Relaxed structures: Mg7SiN6

In Mg7SiN6, a fraction x of the Si atoms was replaced by Ge. Every composition used one cell of 28 atoms with 2 of these sites, and the atoms and the lattice relaxed.

Mg7GeN6 (Ibam), relaxed in PBE (VASP):
{"group": "Ibam", "cell": {"a": 5.52, "b": 10.441, "c": 11.715}, "sites": [["Ge", "4a", 0, 0, 0.25], ["Mg", "4b", 0, 0.5, 0.25], ["Mg", "8j", 0.2179, 0.4592, 0.5], ["Mg", "16k", 0.0895, 0.2316, 0.3832], ["N", "8j", 0.1422, 0.3449, 0], ["N", "16k", 0.2061, 0.1087, 0.168]]}
